Relaxed structures from a DFT study of Be on Mg's site in MgO (Fm-3m); neutral, Be relaxed off the site

They can include metastable forms, forms that only their symmetry keeps from distorting, and reference structures, such as a clean host or a free molecule. Many lattices were held, and may come from another functional.

A supercell with the defect (1 Be, 31 Mg and 32 O atoms), relaxed in r2SCAN:
64
Lattice="0 8.3859 0 -8.3859 0 0 0 0 8.3859" pbc="T T T"
O -6.443 0.034 0.035
O -2.166 0.003 0.003
O -8.352 1.944 0.035
Mg -2.097 2.048 0.002
Mg -6.254 2.132 0
O -4.208 2.091 0.004
O -6.296 4.178 0.004
O -2.088 4.163 0.002
O -8.384 6.221 0.003
Mg -6.339 6.289 0.002
O -4.224 6.298 0.002
Be -8.058 0.328 0.329
O -8.352 0.034 1.944
Mg -2.098 0.002 2.048
Mg 0 6.289 2.048
Mg -6.254 0 2.133
O -4.209 0.003 2.091
O -6.283 2.104 2.104
Mg -4.187 2.102 2.102
O -2.091 2.096 2.097
Mg -0.002 2.132 2.133
O -8.384 4.178 2.091
Mg -6.285 4.2 2.102
O -4.19 4.197 2.097
Mg -2.096 4.196 2.091
O -6.291 6.296 2.097
Mg -4.191 6.291 2.091
O -2.092 6.295 2.09
O -6.296 0.003 4.179
O -2.088 0.001 4.163
O -8.384 2.091 4.179
Mg -6.285 2.102 4.2
O -4.19 2.097 4.197
Mg -2.096 2.091 4.197
O -6.29 4.197 4.197
Mg -4.187 4.2 4.2
O -2.093 4.193 4.194
Mg -0.003 4.203 4.204
Mg -6.296 6.291 4.197
O -4.194 6.294 4.194
Mg -2.09 6.297 4.191
O 0 6.299 4.163
Mg -4.183 8.384 4.204
Mg -0.005 8.382 4.194
O -8.384 0.003 6.221
Mg -6.339 0.002 6.29
O -4.224 0.002 6.299
Mg 0.001 2.048 6.29
O -6.291 2.096 6.296
Mg -4.19 2.091 6.291
O -2.092 2.09 6.295
Mg -6.296 4.196 6.291
O -4.193 4.193 6.294
Mg -2.09 4.19 6.297
O 0.001 4.163 6.299
O -6.297 6.295 6.295
Mg -4.196 6.297 6.297
O -2.097 6.29 6.29
Mg -0.004 6.334 6.334
Mg -2.053 8.382 6.335
Mg -4.183 4.203 8.385
Mg -0.005 4.193 8.382
Mg -2.053 6.334 8.383
Mg -4.193 8.382 8.382

A supercell with the defect (1 Be, 107 Mg and 108 O atoms), relaxed in r2SCAN:
216
Lattice="0 12.5789 0 -12.5789 0 0 0 0 12.5789" pbc="T T T"
O -10.633 0.036 0.036
Mg -8.375 0 0
O -6.297 0.001 0.001
O -2.164 0.004 0.004
O -12.543 1.946 0.037
Mg -2.096 2.045 0.001
Mg -10.449 2.13 -0.001
O -8.393 2.088 0.004
Mg -6.287 2.097 0
O -4.204 2.101 0.002
O -10.491 4.186 0.004
Mg -8.378 4.201 0
O -6.293 4.192 0.001
O -2.076 4.166 0.003
Mg 0 4.204 0
Mg -10.482 6.292 0
O -8.387 6.287 0.001
Mg -6.287 6.292 -0.001
O -4.191 6.282 0
O 0.001 6.282 0.001
O -10.478 8.375 0.002
Mg -8.395 8.39 -0.001
O -6.297 8.388 0
O -2.102 8.377 0
O -12.575 10.416 0.004
Mg -10.534 10.483 0.001
O -8.413 10.503 0.004
O -4.202 10.477 0
Be -12.254 0.324 0.325
O -12.543 0.036 1.946
Mg -2.097 0.001 2.045
Mg 0 10.483 2.045
Mg -10.449 -0.001 2.131
O -8.393 0.004 2.088
Mg -6.287 -0.001 2.097
O -4.204 0.002 2.102
O -10.475 2.104 2.104
Mg -8.379 2.104 2.104
O -6.293 2.098 2.098
Mg -4.194 2.093 2.093
O -2.087 2.097 2.097
Mg -0.001 2.13 2.13
O -12.575 4.186 2.088
Mg -10.475 4.2 2.104
O -8.384 4.195 2.097
Mg -6.286 4.195 2.097
O -4.192 4.191 2.096
Mg -2.101 4.19 2.094
O -10.481 6.286 2.098
Mg -8.384 6.293 2.097
O -6.289 6.29 2.097
Mg -4.191 6.291 2.095
O -2.095 6.283 2.095
Mg -0.001 6.292 2.097
O -12.577 8.375 2.101
Mg -10.486 8.385 2.093
O -8.388 8.387 2.096
Mg -6.288 8.388 2.095
O -4.192 8.387 2.097
Mg -2.094 8.39 2.087
O -10.482 10.492 2.097
Mg -8.389 10.478 2.094
O -6.296 10.484 2.095
Mg -4.189 10.485 2.087
O -2.088 10.491 2.094
O -10.491 0.004 4.186
Mg -8.379 0 4.201
O -6.293 0.001 4.192
O -2.076 0.003 4.167
Mg 0 0 4.204
O -12.575 2.088 4.186
Mg -10.475 2.104 4.2
O -8.384 2.097 4.195
Mg -6.286 2.097 4.195
O -4.192 2.096 4.192
Mg -2.101 2.094 4.19
O -10.483 4.195 4.195
Mg -8.382 4.197 4.197
O -6.288 4.194 4.194
Mg -4.191 4.194 4.194
O -2.093 4.191 4.191
Mg -0.001 4.201 4.201
Mg -10.482 6.293 4.196
O -8.385 6.291 4.194
Mg -6.287 6.292 4.194
O -4.191 6.29 4.193
Mg -2.096 6.291 4.192
O 0.001 6.287 4.192
O -10.483 8.388 4.192
Mg -8.385 8.388 4.194
O -6.289 8.388 4.193
Mg -4.19 8.389 4.191
O -2.094 8.388 4.189
Mg -0.002 8.39 4.185
O -12.576 10.503 4.166
Mg -10.485 10.478 4.19
O -8.388 10.486 4.191
Mg -6.288 10.483 4.192
O -4.191 10.485 4.189
Mg -2.093 10.486 4.179
Mg -4.189 12.577 4.185
Mg -10.482 0 6.292
O -8.387 0.001 6.287
Mg -6.287 -0.001 6.292
O -4.191 0 6.283
O 0.001 0.001 6.282
O -10.481 2.098 6.286
Mg -8.384 2.097 6.293
O -6.289 2.097 6.291
Mg -4.191 2.095 6.291
O -2.095 2.095 6.283
Mg -0.001 2.097 6.292
Mg -10.482 4.195 6.293
O -8.385 4.194 6.291
Mg -6.287 4.194 6.292
O -4.191 4.193 6.29
Mg -2.096 4.192 6.292
O 0.001 4.192 6.287
O -10.483 6.291 6.291
Mg -8.385 6.292 6.292
O -6.289 6.29 6.29
Mg -4.191 6.291 6.291
O -2.095 6.289 6.289
Mg -0.001 6.292 6.292
Mg -10.484 8.388 6.291
O -8.387 8.388 6.29
Mg -6.288 8.388 6.291
O -4.192 8.387 6.288
Mg -2.096 8.389 6.289
O 0 8.388 6.283
O -10.484 10.484 6.283
Mg -8.388 10.483 6.292
O -6.29 10.484 6.289
Mg -4.19 10.483 6.289
O -2.094 10.485 6.28
Mg -0.002 10.481 6.288
Mg -2.098 12.577 6.288
O -10.478 0.002 8.375
O -6.297 0 8.388
O -2.102 0 8.377
O -12.577 2.101 8.375
Mg -10.486 2.093 8.385
O -8.388 2.096 8.388
Mg -6.288 2.095 8.388
O -4.192 2.096 8.387
Mg -2.094 2.087 8.39
O -10.483 4.191 8.388
Mg -8.385 4.194 8.388
O -6.29 4.193 8.388
Mg -4.19 4.191 8.389
O -2.094 4.189 8.388
Mg -0.002 4.184 8.39
Mg -10.484 6.291 8.388
O -8.387 6.29 8.388
Mg -6.288 6.291 8.388
O -4.192 6.288 8.387
Mg -2.096 6.289 8.389
O 0 6.283 8.388
O -10.483 8.387 8.387
Mg -8.388 8.389 8.389
O -6.291 8.387 8.387
Mg -4.19 8.389 8.389
O -2.097 8.385 8.385
Mg -0.003 8.394 8.394
Mg -10.492 10.485 8.391
O -8.39 10.485 8.388
Mg -6.29 10.483 8.389
O -4.194 10.482 8.385
Mg -2.091 10.488 8.393
O 0 10.477 8.377
Mg -8.395 12.578 8.39
Mg -4.185 12.577 8.394
Mg -0.006 12.573 8.378
O -12.575 0.004 10.416
Mg -10.534 0.001 10.483
O -8.413 0.003 10.503
O -4.202 0 10.477
Mg 0 2.045 10.483
O -10.482 2.097 10.492
Mg -8.389 2.094 10.478
O -6.296 2.095 10.484
Mg -4.189 2.087 10.485
O -2.088 2.094 10.491
O -12.576 4.166 10.503
Mg -10.485 4.19 10.478
O -8.388 4.191 10.486
Mg -6.288 4.192 10.483
O -4.191 4.189 10.485
Mg -2.093 4.179 10.486
O -10.484 6.283 10.484
Mg -8.387 6.292 10.483
O -6.29 6.289 10.484
Mg -4.19 6.289 10.483
O -2.094 6.28 10.485
Mg -0.002 6.288 10.481
Mg -10.492 8.39 10.485
O -8.39 8.388 10.485
Mg -6.29 8.389 10.484
O -4.194 8.385 10.482
Mg -2.091 8.393 10.488
O 0 8.377 10.477
O -10.485 10.491 10.491
Mg -8.4 10.486 10.487
O -6.299 10.485 10.485
Mg -4.186 10.488 10.488
O -2.097 10.482 10.482
Mg -0.005 10.525 10.525
Mg -6.291 12.577 10.481
Mg -2.054 12.574 10.525
Mg -4.189 4.184 12.577
Mg -2.098 6.288 12.577
Mg -4.185 8.394 12.577
Mg -0.006 8.378 12.573
Mg -6.291 10.481 12.578
Mg -2.055 10.525 12.574
Mg -4.202 12.573 12.573

A supercell with the defect (1 Be, 31 Mg and 32 O atoms), relaxed in HSE06 with r2SCAN's correction to the forces for the k-mesh:
64
Lattice="0 8.3936 0 -8.3936 0 0 0 0 8.3936" pbc="T T T"
O -6.454 0.037 0.037
O -2.171 0.003 0.003
O -8.358 1.941 0.037
Mg -2.1 2.047 0.002
Mg -6.258 2.137 0
O -4.213 2.093 0.003
O -6.302 4.182 0.003
O -2.09 4.165 0.001
O -8.392 6.223 0.003
Mg -6.347 6.295 0.002
O -4.23 6.304 0.001
Be -8.053 0.341 0.342
O -8.358 0.037 1.942
Mg -2.1 0.002 2.048
Mg 0.001 6.295 2.048
Mg -6.258 -0.001 2.137
O -4.213 0.003 2.093
O -6.289 2.106 2.106
Mg -4.191 2.104 2.104
O -2.093 2.098 2.098
Mg -0.002 2.137 2.137
O -8.391 4.182 2.093
Mg -6.291 4.204 2.104
O -4.194 4.2 2.099
Mg -2.099 4.2 2.092
O -6.297 6.301 2.098
Mg -4.194 6.296 2.092
O -2.094 6.301 2.091
O -6.302 0.003 4.182
O -2.09 0.001 4.165
O -8.391 2.093 4.182
Mg -6.291 2.104 4.204
O -4.194 2.098 4.201
Mg -2.099 2.092 4.2
O -6.296 4.2 4.201
Mg -4.191 4.203 4.203
O -2.096 4.197 4.197
Mg -0.003 4.208 4.208
Mg -6.303 6.296 4.2
O -4.198 6.299 4.197
Mg -2.092 6.303 4.194
O 0 6.304 4.165
Mg -4.187 8.391 4.208
Mg -0.006 8.388 4.198
O -8.392 0.003 6.223
Mg -6.347 0.002 6.295
O -4.23 0.001 6.305
Mg 0.001 2.047 6.295
O -6.297 2.098 6.301
Mg -4.194 2.092 6.296
O -2.094 2.091 6.301
Mg -6.303 4.2 6.296
O -4.198 4.197 6.299
Mg -2.092 4.194 6.303
O 0 4.165 6.304
O -6.304 6.301 6.301
Mg -4.2 6.303 6.303
O -2.099 6.295 6.296
Mg -0.004 6.343 6.343
Mg -2.052 8.39 6.343
Mg -4.187 4.208 8.391
Mg -0.006 4.198 8.389
Mg -2.052 6.343 8.39
Mg -4.196 8.389 8.389

A supercell with the defect (1 Be, 31 Mg and 32 O atoms), relaxed in PBEsol with r2SCAN's correction to the forces for the k-mesh:
64
Lattice="0 8.4158 0 -8.4158 0 0 0 0 8.4158" pbc="T T T"
O -6.469 0.031 0.032
O -2.161 0.004 0.004
O -8.386 1.948 0.032
Mg -6.282 2.135 0.001
O -4.222 2.098 0.004
Mg -2.102 2.057 0.002
O -6.319 4.194 0.004
O -2.095 4.18 0.002
O -8.413 6.255 0.004
Mg -6.36 6.314 0.002
O -4.237 6.322 0.002
Be -8.111 0.305 0.306
O -8.385 0.031 1.948
Mg -6.282 0.001 2.135
O -4.222 0.003 2.098
Mg -2.102 0.002 2.057
O -6.306 2.11 2.111
Mg -4.202 2.109 2.109
O -2.099 2.104 2.105
Mg 0 2.135 2.135
O -8.413 4.194 2.098
Mg -6.308 4.214 2.109
O -4.205 4.211 2.104
Mg -2.103 4.211 2.099
Mg -8.415 6.314 2.057
O -6.313 6.318 2.105
Mg -4.205 6.313 2.099
O -2.099 6.317 2.099
O -6.319 0.003 4.195
O -2.095 0.002 4.181
O -8.413 2.097 4.195
Mg -6.308 2.109 4.215
O -4.205 2.104 4.212
Mg -2.103 2.099 4.212
O -6.313 4.211 4.212
Mg -4.203 4.214 4.214
O -2.101 4.209 4.209
Mg -0.002 4.218 4.218
Mg -6.318 6.313 4.212
O -4.208 6.316 4.209
Mg -2.098 6.319 4.207
O 0.001 6.322 4.181
Mg -4.199 8.414 4.218
Mg -0.005 8.412 4.211
O -8.413 0.004 6.255
Mg -6.36 0.002 6.315
O -4.237 0.002 6.322
Mg -8.415 2.057 6.315
O -6.312 2.104 6.318
Mg -4.205 2.099 6.314
O -2.099 2.099 6.318
Mg -6.318 4.211 6.314
O -4.208 4.209 6.316
Mg -2.098 4.206 6.32
O 0.001 4.18 6.322
O -6.318 6.317 6.318
Mg -4.21 6.319 6.32
O -2.104 6.313 6.313
Mg -0.003 6.358 6.358
Mg -2.059 8.414 6.358
Mg -4.199 4.218 8.415
Mg -0.005 4.211 8.412
Mg -2.059 6.358 8.414
Mg -4.206 8.412 8.412
